Relaxed structures: RhNiP

In RhNiP, every Rh atom was replaced by Co, Ru or W. Each began in the structure of RhNiP, and the atoms and the lattice relaxed within its symmetry.

RhNiP (P-62m), relaxed in PBEsol:
{"group": "P-62m", "cell": {"a": 5.9, "c": 3.48}, "sites": [["Ni", "3f", 0, 0.2579, 0], ["P", "1b", 0, 0, 0.5], ["P", "2c", "1/3", "2/3", 0], ["Rh", "3g", 0, 0.6079, 0.5]]}

CoNiP (P-62m), relaxed in PBEsol:
{"group": "P-62m", "cell": {"a": 5.754, "c": 3.273}, "sites": [["Co", "3g", 0, 0.6076, 0.5], ["Ni", "3f", 0, 0.2607, 0], ["P", "1b", 0, 0, 0.5], ["P", "2c", "1/3", "2/3", 0]]}

RuNiP (P-62m), relaxed in r2SCAN:
{"group": "P-62m", "cell": {"a": 5.751, "c": 3.656}, "sites": [["Ni", "3f", 0, 0.2547, 0], ["P", "1b", 0, 0, 0.5], ["P", "2c", "1/3", "2/3", 0], ["Ru", "3g", 0, 0.5961, 0.5]]}

WNiP (P-62m), relaxed in PBEsol:
{"group": "P-62m", "cell": {"a": 5.783, "c": 3.747}, "sites": [["Ni", "3f", 0, 0.2519, 0], ["P", "1b", 0, 0, 0.5], ["P", "2c", "1/3", "2/3", 0], ["W", "3g", 0, 0.585, 0.5]]}

CoNiP (P-62m), held on the lattice of RhNiP, spin-polarized, relaxed in PBEsol:
{"group": "P-62m", "cell": {"a": 5.9, "c": 3.48}, "sites": [["Co", "3g", 0, 0.6144, 0.5], ["Ni", "3f", 0, 0.2619, 0], ["P", "1b", 0, 0, 0.5], ["P", "2c", "1/3", "2/3", 0]]}

CoNiP (P-62m), held on the lattice of RhNiP, spin-polarized, relaxed in r2SCAN (doubtful):
{"group": "P-62m", "cell": {"a": 5.922, "c": 3.506}, "sites": [["Co", "3g", 0, 0.6025, 0.5], ["Ni", "3f", 0, 0.2604, 0], ["P", "1b", 0, 0, 0.5], ["P", "2c", "1/3", "2/3", 0]]}
